Relaxed structures: Cd2GeSiAs4

In Cd2GeSiAs4 at 3 GPa, every As atom was replaced by P, Sb or Bi. Each began in the structure of Cd2GeSiAs4, and the atoms and the lattice relaxed at 3 GPa within its symmetry.

Cd2GeSiAs4 (I-4), at 3 GPa, relaxed in r2SCAN (our DFT code):
{"group": "I-4", "cell": {"a": 5.876, "c": 10.929}, "sites": [["As", "8g", 0.216, 0.2556, 0.3722], ["Cd", "2a", 0, 0, 0], ["Cd", "2d", 0, 0.5, 0.75], ["Ge", "2b", 0, 0, 0.5], ["Si", "2c", 0, 0.5, 0.25]]}

Cd2GeSiAs4 (I-4), at 3 GPa, relaxed in r2SCAN+SOC (our DFT code):
{"group": "I-4", "cell": {"a": 5.873, "c": 10.932}, "sites": [["As", "8g", 0.2162, 0.2556, 0.3722], ["Cd", "2a", 0, 0, 0], ["Cd", "2d", 0, 0.5, 0.75], ["Ge", "2b", 0, 0, 0.5], ["Si", "2c", 0, 0.5, 0.25]]}

Cd2GeSiAs4 (I-4), at 3 GPa, relaxed in HISS (our DFT code):
{"group": "I-4", "cell": {"a": 5.843, "c": 10.905}, "sites": [["As", "8g", 0.215, 0.2552, 0.3724], ["Cd", "2a", 0, 0, 0], ["Cd", "2d", 0, 0.5, 0.75], ["Ge", "2b", 0, 0, 0.5], ["Si", "2c", 0, 0.5, 0.25]]}

Cd2GeSiAs4 (I-4), at 3 GPa, relaxed in LDA (CP2K):
{"group": "I-4", "cell": {"a": 5.788, "c": 10.9}, "sites": [["As", "8g", 0.219, 0.2548, 0.3726], ["Cd", "2a", 0, 0, 0], ["Cd", "2d", 0, 0.5, 0.75], ["Ge", "2b", 0, 0, 0.5], ["Si", "2c", 0, 0.5, 0.25]]}

Cd2GeSiP4 (I-4), at 3 GPa, relaxed in r2SCAN (our DFT code):
{"group": "I-4", "cell": {"a": 5.666, "c": 10.507}, "sites": [["Cd", "2a", 0, 0, 0], ["Cd", "2d", 0, 0.5, 0.75], ["Ge", "2b", 0, 0, 0.5], ["P", "8g", 0.211, 0.2559, 0.372], ["Si", "2c", 0, 0.5, 0.25]]}

Cd2GeSiP4 (I-4), at 3 GPa, relaxed in PBEsol (our DFT code):
{"group": "I-4", "cell": {"a": 5.618, "c": 10.521}, "sites": [["Cd", "2a", 0, 0, 0], ["Cd", "2d", 0, 0.5, 0.75], ["Ge", "2b", 0, 0, 0.5], ["P", "8g", 0.2145, 0.256, 0.372], ["Si", "2c", 0, 0.5, 0.25]]}

Cd2GeSiP4 (I-4), at 3 GPa, relaxed in HISS (our DFT code):
{"group": "I-4", "cell": {"a": 5.639, "c": 10.481}, "sites": [["Cd", "2a", 0, 0, 0], ["Cd", "2d", 0, 0.5, 0.75], ["Ge", "2b", 0, 0, 0.5], ["P", "8g", 0.2101, 0.2555, 0.3723], ["Si", "2c", 0, 0.5, 0.25]]}

Cd2GeSiP4 (I-4), at 3 GPa, relaxed in HSE06 (our DFT code):
{"group": "I-4", "cell": {"a": 5.667, "c": 10.515}, "sites": [["Cd", "2a", 0, 0, 0], ["Cd", "2d", 0, 0.5, 0.75], ["Ge", "2b", 0, 0, 0.5], ["P", "8g", 0.2106, 0.2559, 0.3721], ["Si", "2c", 0, 0.5, 0.25]]}

Cd2GeSiSb4 (I-4), at 3 GPa, relaxed in r2SCAN (our DFT code):
{"group": "I-4", "cell": {"a": 6.265, "c": 11.952}, "sites": [["Cd", "2a", 0, 0, 0], ["Cd", "2d", 0, 0.5, 0.75], ["Ge", "2b", 0, 0, 0.5], ["Sb", "8g", 0.2258, 0.2544, 0.3729], ["Si", "2c", 0, 0.5, 0.25]]}

Cd2GeSiSb4 (I-4), at 3 GPa, relaxed in PBEsol (our DFT code):
{"group": "I-4", "cell": {"a": 6.216, "c": 11.912}, "sites": [["Cd", "2a", 0, 0, 0], ["Cd", "2d", 0, 0.5, 0.75], ["Ge", "2b", 0, 0, 0.5], ["Sb", "8g", 0.2282, 0.2545, 0.3729], ["Si", "2c", 0, 0.5, 0.25]]}

Cd2GeSiSb4 (I-4), at 3 GPa, relaxed in HISS (our DFT code):
{"group": "I-4", "cell": {"a": 6.231, "c": 11.894}, "sites": [["Cd", "2a", 0, 0, 0], ["Cd", "2d", 0, 0.5, 0.75], ["Ge", "2b", 0, 0, 0.5], ["Sb", "8g", 0.2243, 0.2542, 0.3731], ["Si", "2c", 0, 0.5, 0.25]]}

Cd2GeSiSb4 (I-4), at 3 GPa, relaxed in HSE06 (our DFT code):
{"group": "I-4", "cell": {"a": 6.263, "c": 11.938}, "sites": [["Cd", "2a", 0, 0, 0], ["Cd", "2d", 0, 0.5, 0.75], ["Ge", "2b", 0, 0, 0.5], ["Sb", "8g", 0.2249, 0.2545, 0.3729], ["Si", "2c", 0, 0.5, 0.25]]}

Cd2GeSiBi4 (I-4), at 3 GPa, relaxed in r2SCAN (our DFT code):
{"group": "I-4", "cell": {"a": 6.474, "c": 12.266}, "sites": [["Bi", "8g", 0.2293, 0.2543, 0.373], ["Cd", "2a", 0, 0, 0], ["Cd", "2d", 0, 0.5, 0.75], ["Ge", "2b", 0, 0, 0.5], ["Si", "2c", 0, 0.5, 0.25]]}

Cd2GeSiBi4 (I-4), at 3 GPa, relaxed in PBEsol (our DFT code):
{"group": "I-4", "cell": {"a": 6.432, "c": 12.199}, "sites": [["Bi", "8g", 0.231, 0.2544, 0.373], ["Cd", "2a", 0, 0, 0], ["Cd", "2d", 0, 0.5, 0.75], ["Ge", "2b", 0, 0, 0.5], ["Si", "2c", 0, 0.5, 0.25]]}

Cd2GeSiBi4 (I-4), at 3 GPa, relaxed in r2SCAN+SOC (our DFT code):
{"group": "I-4", "cell": {"a": 6.465, "c": 12.381}, "sites": [["Bi", "8g", 0.2305, 0.2547, 0.373], ["Cd", "2a", 0, 0, 0], ["Cd", "2d", 0, 0.5, 0.75], ["Ge", "2b", 0, 0, 0.5], ["Si", "2c", 0, 0.5, 0.25]]}

Cd2GeSiBi4 (I-4), at 3 GPa, relaxed in HISS (our DFT code):
{"group": "I-4", "cell": {"a": 6.426, "c": 12.208}, "sites": [["Bi", "8g", 0.2276, 0.2542, 0.3731], ["Cd", "2a", 0, 0, 0], ["Cd", "2d", 0, 0.5, 0.75], ["Ge", "2b", 0, 0, 0.5], ["Si", "2c", 0, 0.5, 0.25]]}

Cd2GeSiBi4 (I-4), at 3 GPa, relaxed in HSE06 (our DFT code):
{"group": "I-4", "cell": {"a": 6.465, "c": 12.254}, "sites": [["Bi", "8g", 0.2279, 0.2544, 0.373], ["Cd", "2a", 0, 0, 0], ["Cd", "2d", 0, 0.5, 0.75], ["Ge", "2b", 0, 0, 0.5], ["Si", "2c", 0, 0.5, 0.25]]}

Cd2GeSiBi4 (I-4), at 3 GPa, relaxed in LDA (CP2K):
{"group": "I-4", "cell": {"a": 6.356, "c": 12.13}, "sites": [["Bi", "8g", 0.2307, 0.2538, 0.3733], ["Cd", "2a", 0, 0, 0], ["Cd", "2d", 0, 0.5, 0.75], ["Ge", "2b", 0, 0, 0.5], ["Si", "2c", 0, 0.5, 0.25]]}
